Relaxed structures: Ta2O5

A uniaxial stress strained Ta2O5 along [010]. Positive strain is tensile. The atoms and the rest of the lattice relaxed, so that the only stress is the imposed one.

Ta2O5 (Pmmn), -1.5% uniaxial strain along [010], relaxed in PBE (VASP):
{"group": "Pmmn", "origin": 2, "cell": {"a": 3.897, "b": 12.929, "c": 3.917}, "sites": [["O", "2a", 0.25, 0.25, 0.9927], ["O", "4e", 0.25, 0.1004, 0.488], ["O", "4e", 0.25, 0.5662, 0.0046], ["Ta", "4e", 0.25, 0.1029, 0.9644]]}

Ta2O5 (Pmmn), -0.75% uniaxial strain along [010], relaxed in PBE (VASP):
{"group": "Pmmn", "origin": 2, "cell": {"a": 3.884, "b": 13.028, "c": 3.911}, "sites": [["O", "2a", 0.25, 0.25, 0.9937], ["O", "4e", 0.25, 0.1011, 0.4901], ["O", "4e", 0.25, 0.5655, 0.0034], ["Ta", "4e", 0.25, 0.1036, 0.9694]]}

Ta2O5 (Pmmn), +0.75% uniaxial strain along [010], relaxed in PBE (VASP):
{"group": "Pmmn", "origin": 2, "cell": {"a": 3.855, "b": 13.225, "c": 3.9}, "sites": [["O", "2a", 0.25, 0.25, 0.9956], ["O", "4e", 0.25, 0.1024, 0.4939], ["O", "4e", 0.25, 0.5644, 0.0015], ["Ta", "4e", 0.25, 0.1049, 0.9795]]}

Ta2O5 (Pmmn), +1.5% uniaxial strain along [010], other dimensions held, relaxed in PBE (VASP):
{"group": "Pmmn", "origin": 2, "cell": {"a": 3.87, "b": 13.323, "c": 3.905}, "sites": [["O", "2a", 0.25, 0.25, 0.9963], ["O", "4e", 0.25, 0.1027, 0.4955], ["O", "4e", 0.25, 0.5643, 0.0012], ["Ta", "4e", 0.25, 0.1052, 0.9822]]}
